Relaxed structures: Cu8SbAs3

Biaxial strain was applied to Cu8SbAs3 in the (010) plane. Positive strain is tensile. Indices refer to the conventional cell of the ordered crystal (Amm2). On the tetragonal axes of the simpler crystal in which As and Sb aren't told apart, (010) is of the type {100}. The atoms and the rest of the lattice relaxed, so that the only stress is the imposed one.

Cu8SbAs3 (Amm2), -1% biaxial strain in the (010) plane, relaxed in r2SCAN (VASP):
{"group": "Amm2", "cell": {"a": 3.783, "b": 7.777, "c": 11.754}, "sites": [["As", "2a", 0, 0, 0.6086], ["As", "4e", 0.5, 0.25, 0.8937], ["Cu", "2a", 0, 0, 0.4017], ["Cu", "2a", 0, 0, 0.8872], ["Cu", "2b", 0.5, 0, 0.2571], ["Cu", "2b", 0.5, 0, 0.7491], ["Cu", "4d", 0, 0.2497, 0.7528], ["Cu", "4e", 0.5, 0.2399, 0.6017], ["Sb", "2a", 0, 0, 0.0998]]}

Cu8SbAs3 (Amm2), -1% biaxial strain in the (010) plane, relaxed in PBE (VASP):
{"group": "Amm2", "cell": {"a": 3.825, "b": 7.859, "c": 11.897}, "sites": [["As", "2a", 0, 0, 0.6074], ["As", "4e", 0.5, 0.2499, 0.8948], ["Cu", "2a", 0, 0, 0.4011], ["Cu", "2a", 0, 0, 0.8865], ["Cu", "2b", 0.5, 0, 0.2568], ["Cu", "2b", 0.5, 0, 0.7487], ["Cu", "4d", 0, 0.2498, 0.253], ["Cu", "4e", 0.5, 0.2405, 0.6027], ["Sb", "2a", 0, 0, 0.0985]]}

Cu8SbAs3 (Amm2), -0.5% biaxial strain in the (010) plane, relaxed in r2SCAN (VASP):
{"group": "Amm2", "cell": {"a": 3.802, "b": 7.737, "c": 11.814}, "sites": [["As", "2a", 0, 0, 0.6086], ["As", "4e", 0.5, 0.2498, 0.3936], ["Cu", "2a", 0, 0, 0.4015], ["Cu", "2a", 0, 0, 0.8877], ["Cu", "2b", 0.5, 0, 0.2569], ["Cu", "2b", 0.5, 0, 0.7497], ["Cu", "4d", 0, 0.2493, 0.7527], ["Cu", "4e", 0.5, 0.2394, 0.6016], ["Sb", "2a", 0, 0, 0.0999]]}

Cu8SbAs3 (Amm2), -0.5% biaxial strain in the (010) plane, relaxed in PBE (VASP):
{"group": "Amm2", "cell": {"a": 3.844, "b": 7.817, "c": 11.957}, "sites": [["As", "2a", 0, 0, 0.6074], ["As", "4e", 0.5, 0.2498, 0.3948], ["Cu", "2a", 0, 0, 0.401], ["Cu", "2a", 0, 0, 0.887], ["Cu", "2b", 0.5, 0, 0.2566], ["Cu", "2b", 0.5, 0, 0.7493], ["Cu", "4d", 0, 0.2499, 0.7528], ["Cu", "4e", 0.5, 0.2399, 0.6025], ["Sb", "2a", 0, 0, 0.0985]]}

Cu8SbAs3 (Amm2), +0.5% biaxial strain in the (010) plane, relaxed in r2SCAN (VASP):
{"group": "Amm2", "cell": {"a": 3.841, "b": 7.656, "c": 11.932}, "sites": [["As", "2a", 0, 0, 0.6085], ["As", "4e", 0.5, 0.2494, 0.3935], ["Cu", "2a", 0, 0, 0.4012], ["Cu", "2a", 0, 0, 0.8886], ["Cu", "2b", 0.5, 0, 0.2564], ["Cu", "2b", 0.5, 0, 0.7508], ["Cu", "4d", 0, 0.2487, 0.7524], ["Cu", "4e", 0.5, 0.2384, 0.6015], ["Sb", "2a", 0, 0, 0.0999]]}

Cu8SbAs3 (Amm2), +0.5% biaxial strain in the (010) plane, relaxed in PBE (VASP):
{"group": "Amm2", "cell": {"a": 3.883, "b": 7.731, "c": 12.077}, "sites": [["As", "2a", 0, 0, 0.6073], ["As", "4e", 0.5, 0.2494, 0.3947], ["Cu", "2a", 0, 0, 0.4007], ["Cu", "2a", 0, 0, 0.8878], ["Cu", "2b", 0.5, 0, 0.2561], ["Cu", "2b", 0.5, 0, 0.7507], ["Cu", "4d", 0, 0.2494, 0.7524], ["Cu", "4e", 0.5, 0.2387, 0.6023], ["Sb", "2a", 0, 0, 0.0985]]}

Cu8SbAs3 (Amm2), +1% biaxial strain in the (010) plane, relaxed in r2SCAN (VASP):
{"group": "Amm2", "cell": {"a": 3.86, "b": 7.615, "c": 11.992}, "sites": [["As", "2a", 0, 0, 0.6085], ["As", "4e", 0.5, 0.2492, 0.3934], ["Cu", "2a", 0, 0, 0.401], ["Cu", "2a", 0, 0, 0.889], ["Cu", "2b", 0.5, 0, 0.256], ["Cu", "2b", 0.5, 0, 0.7514], ["Cu", "4d", 0, 0.2485, 0.7523], ["Cu", "4e", 0.5, 0.2379, 0.6014], ["Sb", "2a", 0, 0, 0.0999]]}

Cu8SbAs3 (Amm2), +1% biaxial strain in the (010) plane, relaxed in PBE (VASP):
{"group": "Amm2", "cell": {"a": 3.902, "b": 7.686, "c": 12.137}, "sites": [["As", "2a", 0, 0, 0.6072], ["As", "4e", 0.5, 0.2491, 0.3948], ["Cu", "2a", 0, 0, 0.4004], ["Cu", "2a", 0, 0, 0.8882], ["Cu", "2b", 0.5, 0, 0.2558], ["Cu", "2b", 0.5, 0, 0.7515], ["Cu", "4d", 0, 0.2491, 0.7522], ["Cu", "4e", 0.5, 0.2381, 0.6023], ["Sb", "2a", 0, 0, 0.0985]]}

Cu8SbAs3 (Amm2), +1% biaxial strain in the (010) plane, other dimensions held, relaxed in r2SCAN (VASP):
{"group": "Amm2", "cell": {"a": 3.86, "b": 7.696, "c": 11.992}, "sites": [["As", "2a", 0, 0, 0.6089], ["As", "4e", 0.5, 0.2493, 0.393], ["Cu", "2a", 0, 0, 0.4011], ["Cu", "2a", 0, 0, 0.8886], ["Cu", "2b", 0.5, 0, 0.2564], ["Cu", "2b", 0.5, 0, 0.7508], ["Cu", "4d", 0, 0.2485, 0.7524], ["Cu", "4e", 0.5, 0.2383, 0.6015], ["Sb", "2a", 0, 0, 0.1003]]}

Cu8SbAs3 (Amm2), +1% biaxial strain in the (010) plane, other dimensions held, relaxed in PBE (VASP):
{"group": "Amm2", "cell": {"a": 3.902, "b": 7.775, "c": 12.137}, "sites": [["As", "2a", 0, 0, 0.6077], ["As", "4e", 0.5, 0.2493, 0.3943], ["Cu", "2a", 0, 0, 0.4005], ["Cu", "2a", 0, 0, 0.8878], ["Cu", "2b", 0.5, 0, 0.2563], ["Cu", "2b", 0.5, 0, 0.7508], ["Cu", "4d", 0, 0.2492, 0.7524], ["Cu", "4e", 0.5, 0.2386, 0.6024], ["Sb", "2a", 0, 0, 0.0989]]}
